Relaxed structures: Sb4S3Te3

In a sheet of Sb4S3Te3, one Sb atom in 8 (next to 1 S) was replaced by Ge or Sn. All runs used one cell of 20 atoms, in which the atoms and the in-plane lattice relaxed.

Ge substituting for Sb (next to 1 S) in a sheet of Sb4S3Te3, 1 in 8, spin-polarized, relaxed in PBE (VASP):
20
Lattice="4.0586 7.236 0 -8.1173 0 0 0 0 20.2784" pbc="T T F"
Te -1.983 5.983 6.541
Te 1.983 5.983 6.541
S -4.059 2.477 6.907
S 0 2.528 6.914
Ge 0 4.647 7.957
Sb -4.059 4.66 8.181
Sb -6.103 1.313 8.378
Sb -2.015 1.313 8.378
Te -4.059 0.024 10.286
Te 0 0.019 10.35
Te -1.959 3.691 10.296
Te 1.959 3.691 10.296
Sb -4.059 2.401 12.039
Sb 0 2.102 12.47
Sb -2.006 6.03 12.686
Sb 2.006 6.03 12.686
S -6.161 1.098 13.783
S -1.956 1.098 13.783
S -4.059 4.934 13.848
S 0 5.101 14.013

Sn substituting for Sb (next to 1 S) in a sheet of Sb4S3Te3, 1 in 8, spin-polarized, relaxed in PBE (VASP):
20
Lattice="4.146 7.2699 0 -8.2919 0 0 0 0 20.2784" pbc="T T F"
Te -2.158 6.044 6.5
Te 2.158 6.044 6.5
S -4.146 2.441 6.928
S 0 2.465 7.035
Sb -4.146 4.64 8.166
Sn 0 4.909 8.153
Sb -6.28 1.301 8.372
Sb -2.012 1.301 8.372
Te -4.146 0.013 10.331
Te -4.146 7.24 10.334
Te -2.049 3.638 10.354
Te 2.049 3.638 10.354
Sb -4.146 2.645 12.259
Sb 0 2.052 12.422
Sb -1.938 6.097 12.558
Sb 1.938 6.097 12.558
S -4.146 4.813 13.671
S -6.348 1.047 13.758
S -1.944 1.047 13.758
S 0 5.225 13.952
